Relaxed structures: Cd3SSeTe

Films of Cd3SSeTe with (100) faces were cut to different thicknesses. Each has the bulk's composition, and bare surfaces. Indices refer to the conventional cell of the ordered crystal (Imm2). On the tetragonal axes of the simpler crystal in which S and Se aren't told apart, (100) is of the type {100}. The in-plane lattice was held at the bulk's, and all atoms relaxed.

The (100) surface of Cd3SSeTe (Imm2), 4.4 Å film, relaxed in PBE (VASP):
12
Lattice="18.6484 0 0 0 4.432 0 0 0 15.2137" pbc="T T F"
Te 14.485 0 5.397
Se 7.623 0 6.302
Cd 15.464 2.216 6.778
Cd 8.928 2.216 6.884
Cd 12.193 0 6.983
S 1.913 0 7.436
S 11.238 2.216 7.777
Cd 2.869 2.216 8.231
Cd 18.252 0 8.329
Cd 6.14 0 8.436
Se 16.947 2.216 8.911
Te 5.161 2.216 9.817

The (100) surface of Cd3SSeTe (Imm2), 6.6 Å film, relaxed in PBE (VASP):
18
Lattice="18.6484 0 0 0 4.432 0 0 0 17.4275" pbc="T T F"
Te 13.876 0 6.167
Se 7.979 0 6.372
S 1.5 0 6.479
Cd 2.651 2.216 6.894
Cd 15.349 2.216 6.923
Cd 9.242 2.216 6.979
Cd 0.231 0 8.714
Cd 6.647 0 8.714
Cd 12.555 0 8.714
Te 4.823 2.216 8.714
S 11.099 2.216 8.714
Se 17.296 2.216 8.714
Cd 9.242 2.216 10.449
Cd 2.651 2.216 10.533
Cd 15.349 2.216 10.505
S 1.5 0 10.949
Se 7.979 0 11.056
Te 13.876 0 11.261
